Relaxed structures: Cs2NaFeCl6

In Cs2NaFeCl6, one Cl atom in 18 was replaced by S, Se or Br. All runs used one cell of 30 atoms, in which the atoms and the lattice relaxed.

Cs2NaFeCl6 (I4/mmm), spin-polarized, relaxed in r2SCAN:
{"group": "I4/mmm", "cell": {"a": 7.328, "c": 10.362}, "sites": [["Cl", "4e", 0, 0, 0.2682], ["Cl", "8h", 0.2318, 0.2318, 0.5], ["Cs", "4d", 0, 0.5, 0.25], ["Fe", "2b", 0, 0, 0.5], ["Na", "2a", 0, 0, 0]]}

Cs2NaFeCl6 (I4/mmm), spin-polarized, relaxed in PBEsol:
{"group": "I4/mmm", "cell": {"a": 7.255, "c": 10.259}, "sites": [["Cl", "4e", 0, 0, 0.2682], ["Cl", "8h", 0.2318, 0.2318, 0.5], ["Cs", "4d", 0, 0.5, 0.25], ["Fe", "2b", 0, 0, 0.5], ["Na", "2a", 0, 0, 0]]}

Cs2NaFeCl6 (I4/mmm), spin-polarized, relaxed in r2SCAN+rVV10:
{"group": "I4/mmm", "cell": {"a": 7.252, "c": 10.254}, "sites": [["Cl", "4e", 0, 0, 0.2667], ["Cl", "8h", 0.2333, 0.2333, 0.5], ["Cs", "4d", 0, 0.5, 0.25], ["Fe", "2b", 0, 0, 0.5], ["Na", "2a", 0, 0, 0]]}

Cs2NaFeCl6 (started in I4/mmm), spin-polarized, relaxed in HSE06:
{"group": "Fm-3m", "cell": {"a": 10.449}, "sites": [["Cl", "24e", 0, 0, 0.2702], ["Cs", "8c", 0.25, 0.25, 0.25], ["Fe", "4b", 0, 0, 0.5], ["Na", "4a", 0, 0, 0]]}

S substituting for Cl in Cs2NaFeCl6 (I4/mmm), 1 in 18, spin-polarized, relaxed in r2SCAN:
{"group": "Fmm2", "cell": {"a": 10.375, "b": 31.076, "c": 10.322}, "sites": [["Cl", "4a", 0, 0, 0.3864], ["Cl", "8c", 0, 0.0773, 0.166], ["Cl", "8c", 0, 0.089, 0.67], ["Cl", "8c", 0, 0.1663, 0.4355], ["Cl", "8c", 0, 0.1669, 0.8996], ["Cl", "8c", 0, 0.244, 0.667], ["Cl", "8d", 0.2366, 0, 0.1686], ["Cl", "16e", 0.2315, 0.1667, 0.6674], ["Cs", "8b", 0.25, 0.25, 0.4173], ["Cs", "16e", 0.247, 0.0834, 0.4171], ["Fe", "4a", 0, 0, 0.154], ["Fe", "8c", 0, 0.1666, 0.668], ["Na", "4a", 0, 0, 0.6506], ["Na", "8c", 0, 0.1664, 0.1669], ["S", "4a", 0, 0, 0.9534]]}

S substituting for Cl in Cs2NaFeCl6 (I4/mmm), 1 in 18, spin-polarized, relaxed in PBEsol:
{"group": "Fmm2", "cell": {"a": 10.279, "b": 30.758, "c": 10.199}, "sites": [["Cl", "4a", 0, 0, 0.385], ["Cl", "8c", 0, 0.0768, 0.1655], ["Cl", "8c", 0, 0.089, 0.6705], ["Cl", "8c", 0, 0.166, 0.4353], ["Cl", "8c", 0, 0.167, 0.8997], ["Cl", "8c", 0, 0.244, 0.6665], ["Cl", "8d", 0.2368, 0, 0.1687], ["Cl", "16e", 0.2316, 0.1666, 0.6673], ["Cs", "8b", 0.25, 0.25, 0.4171], ["Cs", "16e", 0.2471, 0.0832, 0.417], ["Fe", "4a", 0, 0, 0.1549], ["Fe", "8c", 0, 0.1666, 0.668], ["Na", "4a", 0, 0, 0.653], ["Na", "8c", 0, 0.1664, 0.167], ["S", "4a", 0, 0, 0.9533]]}

S substituting for Cl in Cs2NaFeCl6 (I4/mmm), 1 in 18, spin-polarized, relaxed in r2SCAN+rVV10:
{"group": "Fmm2", "cell": {"a": 10.273, "b": 30.761, "c": 10.2}, "sites": [["Cl", "4a", 0, 0, 0.3876], ["Cl", "8c", 0, 0.0777, 0.1655], ["Cl", "8c", 0, 0.0885, 0.6703], ["Cl", "8c", 0, 0.1663, 0.434], ["Cl", "8c", 0, 0.1669, 0.9014], ["Cl", "8c", 0, 0.2445, 0.6672], ["Cl", "8d", 0.2376, 0, 0.1683], ["Cl", "16e", 0.2331, 0.1667, 0.6675], ["Cs", "8b", 0.25, 0.25, 0.4174], ["Cs", "16e", 0.2469, 0.0834, 0.4171], ["Fe", "4a", 0, 0, 0.153], ["Fe", "8c", 0, 0.1667, 0.6682], ["Na", "4a", 0, 0, 0.6522], ["Na", "8c", 0, 0.1665, 0.1672], ["S", "4a", 0, 0, 0.95]]}

S substituting for Cl in Cs2NaFeCl6 (I4/mmm), 1 in 18, spin-polarized, relaxed in HSE06:
{"group": "Fmm2", "cell": {"a": 10.446, "b": 31.303, "c": 10.452}, "sites": [["Cl", "4a", 0, 0, 0.6137], ["Cl", "8c", 0, 0.0767, 0.8338], ["Cl", "8c", 0, 0.0896, 0.3297], ["Cl", "8c", 0, 0.1662, 0.5619], ["Cl", "8c", 0, 0.1669, 0.1028], ["Cl", "8c", 0, 0.2433, 0.3331], ["Cl", "8d", 0.2353, 0, 0.8309], ["Cl", "16e", 0.2298, 0.1666, 0.3326], ["Cs", "8b", 0.25, 0.25, 0.0828], ["Cs", "16e", 0.2472, 0.0834, 0.583], ["Fe", "4a", 0, 0, 0.8445], ["Fe", "8c", 0, 0.1666, 0.332], ["Na", "4a", 0, 0, 0.3554], ["Na", "8c", 0, 0.1665, 0.8333], ["S", "4a", 0, 0, 0.0435]]}

Se substituting for Cl in Cs2NaFeCl6 (I4/mmm), 1 in 18, spin-polarized, relaxed in r2SCAN:
{"group": "Fmm2", "cell": {"a": 10.376, "b": 31.111, "c": 10.38}, "sites": [["Cl", "4a", 0, 0, 0.6117], ["Cl", "8c", 0, 0.0775, 0.8324], ["Cl", "8c", 0, 0.0894, 0.3305], ["Cl", "8c", 0, 0.1669, 0.5636], ["Cl", "8c", 0, 0.1669, 0.1009], ["Cl", "8c", 0, 0.2441, 0.3322], ["Cl", "8d", 0.2364, 0, 0.8299], ["Cl", "16e", 0.2315, 0.167, 0.3324], ["Cs", "8b", 0.25, 0.25, 0.0823], ["Cs", "16e", 0.245, 0.0844, 0.5831], ["Fe", "4a", 0, 0, 0.8425], ["Fe", "8c", 0, 0.1669, 0.3317], ["Na", "4a", 0, 0, 0.3552], ["Na", "8c", 0, 0.1665, 0.8331], ["Se", "4a", 0, 0, 0.0558]]}

Se substituting for Cl in Cs2NaFeCl6 (I4/mmm), 1 in 18, spin-polarized, relaxed in PBEsol:
{"group": "Fmm2", "cell": {"a": 10.278, "b": 30.786, "c": 10.25}, "sites": [["Cl", "4a", 0, 0, 0.3864], ["Cl", "8c", 0, 0.0771, 0.167], ["Cl", "8c", 0, 0.0893, 0.6705], ["Cl", "8c", 0, 0.1665, 0.4361], ["Cl", "8c", 0, 0.1671, 0.8994], ["Cl", "8c", 0, 0.2441, 0.6672], ["Cl", "8d", 0.2364, 0, 0.1705], ["Cl", "16e", 0.2316, 0.1669, 0.6675], ["Cs", "8b", 0.25, 0.25, 0.4174], ["Cs", "16e", 0.2451, 0.0842, 0.4169], ["Fe", "4a", 0, 0, 0.1583], ["Fe", "8c", 0, 0.1668, 0.6684], ["Na", "4a", 0, 0, 0.6464], ["Na", "8c", 0, 0.1664, 0.1671], ["Se", "4a", 0, 0, 0.9445]]}

Se substituting for Cl in Cs2NaFeCl6 (I4/mmm), 1 in 18, spin-polarized, relaxed in r2SCAN+rVV10:
{"group": "Fmm2", "cell": {"a": 10.27, "b": 30.795, "c": 10.261}, "sites": [["Cl", "4a", 0, 0, 0.389], ["Cl", "8c", 0, 0.078, 0.1667], ["Cl", "8c", 0, 0.0889, 0.6702], ["Cl", "8c", 0, 0.1669, 0.4349], ["Cl", "8c", 0, 0.167, 0.9011], ["Cl", "8c", 0, 0.2446, 0.6679], ["Cl", "8d", 0.2372, 0, 0.1697], ["Cl", "16e", 0.233, 0.167, 0.6678], ["Cs", "8b", 0.25, 0.25, 0.4179], ["Cs", "16e", 0.2449, 0.0844, 0.4172], ["Fe", "4a", 0, 0, 0.1564], ["Fe", "8c", 0, 0.1669, 0.6687], ["Na", "4a", 0, 0, 0.6456], ["Na", "8c", 0, 0.1665, 0.1673], ["Se", "4a", 0, 0, 0.9408]]}

Se substituting for Cl in Cs2NaFeCl6 (I4/mmm), 1 in 18, spin-polarized, relaxed in HSE06:
{"group": "Fmm2", "cell": {"a": 10.442, "b": 31.327, "c": 10.529}, "sites": [["Cl", "4a", 0, 0, 0.6108], ["Cl", "8c", 0, 0.0769, 0.8319], ["Cl", "8c", 0, 0.09, 0.3307], ["Cl", "8c", 0, 0.1668, 0.5607], ["Cl", "8c", 0, 0.167, 0.1039], ["Cl", "8c", 0, 0.2434, 0.3324], ["Cl", "8d", 0.2345, 0, 0.8294], ["Cl", "16e", 0.2299, 0.1669, 0.3324], ["Cs", "8b", 0.25, 0.25, 0.0825], ["Cs", "16e", 0.2458, 0.0844, 0.5831], ["Fe", "4a", 0, 0, 0.84], ["Fe", "8c", 0, 0.1668, 0.332], ["Na", "4a", 0, 0, 0.359], ["Na", "8c", 0, 0.1666, 0.8336], ["Se", "4a", 0, 0, 0.0541]]}

Br substituting for Cl in Cs2NaFeCl6 (I4/mmm), 1 in 18, spin-polarized, relaxed in r2SCAN:
{"group": "Fmm2", "cell": {"a": 10.368, "b": 31.09, "c": 10.464}, "sites": [["Br", "4a", 0, 0, 0.0717], ["Cl", "4a", 0, 0, 0.6001], ["Cl", "8c", 0, 0.0775, 0.8299], ["Cl", "8c", 0, 0.09, 0.3348], ["Cl", "8c", 0, 0.1667, 0.1028], ["Cl", "8c", 0, 0.1674, 0.5642], ["Cl", "8c", 0, 0.2441, 0.3328], ["Cl", "8d", 0.231, 0, 0.8307], ["Cl", "16e", 0.2318, 0.167, 0.3334], ["Cs", "8b", 0.25, 0.25, 0.0832], ["Cs", "16e", 0.2486, 0.0846, 0.5831], ["Fe", "4a", 0, 0, 0.8282], ["Fe", "8c", 0, 0.167, 0.3335], ["Na", "4a", 0, 0, 0.3432], ["Na", "8c", 0, 0.1667, 0.8335]]}

Br substituting for Cl in Cs2NaFeCl6 (I4/mmm), 1 in 18, spin-polarized, relaxed in PBEsol:
{"group": "Fmm2", "cell": {"a": 10.259, "b": 30.79, "c": 10.365}, "sites": [["Br", "4a", 0, 0, 0.0714], ["Cl", "4a", 0, 0, 0.6001], ["Cl", "8c", 0, 0.0774, 0.8297], ["Cl", "8c", 0, 0.09, 0.3346], ["Cl", "8c", 0, 0.1667, 0.1028], ["Cl", "8c", 0, 0.1674, 0.5642], ["Cl", "8c", 0, 0.2441, 0.3329], ["Cl", "8d", 0.2311, 0, 0.8304], ["Cl", "16e", 0.2318, 0.167, 0.3334], ["Cs", "8b", 0.25, 0.25, 0.0833], ["Cs", "16e", 0.2486, 0.0846, 0.5833], ["Fe", "4a", 0, 0, 0.8281], ["Fe", "8c", 0, 0.1669, 0.3336], ["Na", "4a", 0, 0, 0.3433], ["Na", "8c", 0, 0.1668, 0.8337]]}

Br substituting for Cl in Cs2NaFeCl6 (I4/mmm), 1 in 18, spin-polarized, relaxed in r2SCAN+rVV10:
{"group": "Fmm2", "cell": {"a": 10.259, "b": 30.769, "c": 10.352}, "sites": [["Br", "4a", 0, 0, 0.0732], ["Cl", "4a", 0, 0, 0.5993], ["Cl", "8c", 0, 0.078, 0.8303], ["Cl", "8c", 0, 0.0894, 0.3345], ["Cl", "8c", 0, 0.1667, 0.1011], ["Cl", "8c", 0, 0.1674, 0.5657], ["Cl", "8c", 0, 0.2446, 0.3328], ["Cl", "8d", 0.2327, 0, 0.8311], ["Cl", "16e", 0.2333, 0.167, 0.3333], ["Cs", "8b", 0.25, 0.25, 0.0831], ["Cs", "16e", 0.2485, 0.0845, 0.583], ["Fe", "4a", 0, 0, 0.8288], ["Fe", "8c", 0, 0.167, 0.3334], ["Na", "4a", 0, 0, 0.3435], ["Na", "8c", 0, 0.1667, 0.8331]]}

Br substituting for Cl in Cs2NaFeCl6 (I4/mmm), 1 in 18, spin-polarized, relaxed in HSE06:
{"group": "Fmm2", "cell": {"a": 10.452, "b": 31.353, "c": 10.556}, "sites": [["Br", "4a", 0, 0, 0.0696], ["Cl", "4a", 0, 0, 0.6011], ["Cl", "8c", 0, 0.0768, 0.8292], ["Cl", "8c", 0, 0.0907, 0.3352], ["Cl", "8c", 0, 0.1667, 0.1053], ["Cl", "8c", 0, 0.1675, 0.562], ["Cl", "8c", 0, 0.2435, 0.3329], ["Cl", "8d", 0.2287, 0, 0.8302], ["Cl", "16e", 0.2299, 0.1671, 0.3336], ["Cs", "8b", 0.25, 0.25, 0.0834], ["Cs", "16e", 0.2491, 0.0845, 0.5833], ["Fe", "4a", 0, 0, 0.8274], ["Fe", "8c", 0, 0.167, 0.3339], ["Na", "4a", 0, 0, 0.3427], ["Na", "8c", 0, 0.1667, 0.8337]]}
